Relaxed structures: Ta2NbC3

A uniaxial stress strained Ta2NbC3 along [100]. Positive strain is tensile. Indices refer to the conventional cell of the ordered crystal (Immm). On the cubic axes of the simpler crystal in which Nb and Ta aren't told apart, [100] is of the type <110>. The atoms and the rest of the lattice relaxed, so that the only stress is the imposed one.

Ta2NbC3 (Immm), -1.2% uniaxial strain along [100], relaxed in PBEsol (VASP):
{"group": "Immm", "cell": {"a": 3.105, "b": 4.452, "c": 9.474}, "sites": [["C", "2d", 0, 0.5, 0], ["C", "4j", 0, 0.5, 0.3313], ["Nb", "2a", 0, 0, 0], ["Ta", "4i", 0, 0, 0.3346]]}

Ta2NbC3 (Immm), -2.4% uniaxial strain along [100], relaxed in PBEsol (VASP):
{"group": "Immm", "cell": {"a": 3.068, "b": 4.459, "c": 9.519}, "sites": [["C", "2d", 0, 0.5, 0], ["C", "4j", 0, 0.5, 0.3314], ["Nb", "2a", 0, 0, 0], ["Ta", "4i", 0, 0, 0.3346]]}

Ta2NbC3 (Immm), -3.6% uniaxial strain along [100], relaxed in PBEsol (VASP):
{"group": "Immm", "cell": {"a": 3.03, "b": 4.464, "c": 9.57}, "sites": [["C", "2d", 0, 0.5, 0], ["C", "4j", 0, 0.5, 0.3314], ["Nb", "2a", 0, 0, 0], ["Ta", "4i", 0, 0, 0.3346]]}

Ta2NbC3 (Immm), -3.6% uniaxial strain along [100], other dimensions held, relaxed in PBEsol (VASP):
{"group": "Immm", "cell": {"a": 3.03, "b": 4.445, "c": 9.431}, "sites": [["C", "2d", 0, 0.5, 0], ["C", "4j", 0, 0.5, 0.3316], ["Nb", "2a", 0, 0, 0], ["Ta", "4i", 0, 0, 0.3345]]}
